Relaxed structures: NbMoS2Se2

One point defect at a time was put into NbMoS2Se2: Mo vacancy; S-on-Mo antisite; Se-on-Mo antisite. The perfect cell has 24 atoms. Its lattice was held, and the atoms relaxed.

A neutral Mo vacancy in NbMoS2Se2 (P-6m2), 24-atom cell, relaxed in r2SCAN+D3(BJ) (VASP):
{"group": "P-6m2", "cell": {"a": 6.635, "c": 12.507}, "sites": [["Mo", "3j", 0.5032, 0.0064, 0], ["Nb", "1d", "1/3", "2/3", 0.5], ["Nb", "3k", 0.343, 0.1715, 0.5], ["S", "2g", 0, 0, 0.3788], ["S", "6n", 0.0024, 0.5012, 0.3746], ["Se", "2h", "1/3", "2/3", 0.1305], ["Se", "6n", 0.3361, 0.168, 0.131]]}

A neutral S-on-Mo antisite in NbMoS2Se2 (P-6m2), 24-atom cell, relaxed in r2SCAN+D3(BJ) (VASP):
{"group": "Amm2", "cell": {"a": 12.507, "b": 6.635, "c": 11.492}, "sites": [["Mo", "2b", 0.5, 0, 0.174], ["Mo", "4e", 0.5, 0.2405, 0.925], ["Nb", "2a", 0, 0, 0.3405], ["Nb", "2a", 0, 0, 0.8369], ["Nb", "4d", 0, 0.2437, 0.583], ["S", "2b", 0.5, 0, 0.5938], ["S", "4c", 0.1218, 0, 0.1695], ["S", "4c", 0.1243, 0, 0.6705], ["S", "8f", 0.1256, 0.2489, 0.9186], ["Se", "4c", 0.3684, 0, 0.3401], ["Se", "4c", 0.369, 0, 0.8421], ["Se", "8f", 0.3642, 0.2365, 0.0903]]}

A neutral S-on-Mo antisite in NbMoS2Se2 (P-6m2), 24-atom cell, relaxed in rev-vdW-DF2 (VASP):
{"group": "Amm2", "cell": {"a": 12.489, "b": 6.627, "c": 11.478}, "sites": [["Mo", "2a", 0, 0, 0.6716], ["Mo", "4d", 0, 0.2401, 0.4209], ["Nb", "2b", 0.5, 0, 0.3321], ["Nb", "2b", 0.5, 0, 0.8339], ["Nb", "4e", 0.5, 0.2462, 0.0801], ["S", "2a", 0, 0, 0.0883], ["S", "4c", 0.3745, 0, 0.1656], ["S", "4c", 0.3757, 0, 0.6652], ["S", "8f", 0.3735, 0.2495, 0.4147], ["Se", "4c", 0.1324, 0, 0.336], ["Se", "4c", 0.1339, 0, 0.8373], ["Se", "8f", 0.1389, 0.2337, 0.5859]]}

A neutral Se-on-Mo antisite in NbMoS2Se2 (P-6m2), 24-atom cell, relaxed in r2SCAN+D3(BJ) (VASP):
{"group": "Amm2", "cell": {"a": 12.507, "b": 6.635, "c": 11.492}, "sites": [["Mo", "2a", 0, 0, 0.6722], ["Mo", "4d", 0, 0.2394, 0.423], ["Nb", "2b", 0.5, 0, 0.3344], ["Nb", "2b", 0.5, 0, 0.8387], ["Nb", "4e", 0.5, 0.2427, 0.0819], ["S", "4c", 0.3751, 0, 0.1687], ["S", "4c", 0.3785, 0, 0.6677], ["S", "8f", 0.3747, 0.2486, 0.417], ["Se", "2a", 0, 0, 0.1023], ["Se", "4c", 0.131, 0, 0.8382], ["Se", "4c", 0.1314, 0, 0.3401], ["Se", "8f", 0.1394, 0.2292, 0.5863]]}

A neutral Se-on-Mo antisite in NbMoS2Se2 (P-6m2), 24-atom cell, relaxed in rev-vdW-DF2 (VASP):
{"group": "Amm2", "cell": {"a": 12.489, "b": 6.627, "c": 11.478}, "sites": [["Mo", "2b", 0.5, 0, 0.825], ["Mo", "4e", 0.5, 0.2392, 0.0755], ["Nb", "2a", 0, 0, 0.1645], ["Nb", "2a", 0, 0, 0.6619], ["Nb", "4d", 0, 0.2451, 0.4159], ["S", "4c", 0.1238, 0, 0.8309], ["S", "4c", 0.126, 0, 0.3306], ["S", "8f", 0.1263, 0.2492, 0.0815], ["Se", "2b", 0.5, 0, 0.3958], ["Se", "4c", 0.3669, 0, 0.6593], ["Se", "4c", 0.367, 0, 0.1599], ["Se", "8f", 0.3574, 0.2272, 0.9127]]}
